Relaxed structures: Pb2ZrTiO6

One point defect at a time was put into Pb2ZrTiO6: O vacancy (next to 1 Ti and 1 Zr); O vacancy (next to 2 Ti). The perfect cell has 30 atoms. Its lattice was held, and the atoms relaxed.

A neutral O vacancy (next to 1 Ti and 1 Zr) in Pb2ZrTiO6 (Amm2), 30-atom cell, relaxed in PBE (GPAW):
29
Lattice="4.0134 -4.0034 4.4668 -4.0134 4.0034 4.4668 -4.0134 -8.0068 0" pbc="T T T"
Ti -1.984 -3.967 0.446
O -2.075 -8.152 2.18
O -1.997 -3.863 2.203
O -2.106 -0.181 2.178
Pb -4.024 -1.732 2.76
Pb 0.044 -1.745 2.802
Pb -0.309 -6.153 2.919
Pb -3.701 -6.135 2.908
O 2.032 -6.138 4.325
O -0.035 -4.161 4.309
O -2.078 1.915 4.348
O -3.977 -4.145 4.394
O -0.068 -7.976 4.497
O -3.962 -7.905 4.494
O 1.904 -1.954 4.532
O -6.075 -1.91 4.521
O -1.9 -1.853 4.544
O -4.016 -0.022 4.474
Zr 1.988 -4.052 4.704
Zr -6.004 -4.008 4.688
Zr -2.001 -3.83 4.736
Ti -2.006 0.078 4.931
Ti -1.992 -8.129 4.955
O -1.914 -4.27 6.631
O -2.031 -7.841 6.701
O -2.008 0.171 6.677
Pb -3.906 -5.857 7.283
Pb 0.03 -2.132 7.329
O -0.012 -0.049 8.746

A neutral O vacancy (next to 2 Ti) in Pb2ZrTiO6 (Amm2), 30-atom cell, relaxed in PBE (GPAW):
29
Lattice="4.0134 -4.0034 4.4668 -4.0134 4.0034 4.4668 -4.0134 -8.0068 0" pbc="T T T"
Ti -2.007 -4.003 0.491
O -1.85 -7.963 2.21
O -2.007 -4.003 2.236
O -2.164 -0.043 2.21
Pb 0.077 -6.204 2.78
Pb -4.091 -1.802 2.78
Pb -4.012 -6.402 2.938
Pb -0.001 -1.605 2.938
O -0.001 -4.201 4.29
O -4.013 -3.806 4.29
O 2.073 -6.12 4.388
O -6.086 -1.886 4.388
O -2.105 -9.891 4.485
O 0.019 -7.93 4.524
O -2.172 -6.127 4.472
O -1.841 -1.879 4.472
O -4.032 -0.077 4.524
O -1.908 1.884 4.485
Zr -2.007 -4.003 4.636
Zr -5.979 -4.021 4.743
Zr 1.965 -3.986 4.743
Ti -1.842 -8.004 4.917
Ti -2.172 -0.003 4.917
O -2.007 -4.003 6.612
O -2.144 -7.937 6.669
O -1.869 -0.07 6.669
Pb -3.896 -5.966 7.257
Pb -0.117 -2.041 7.257
O 0 0 8.843
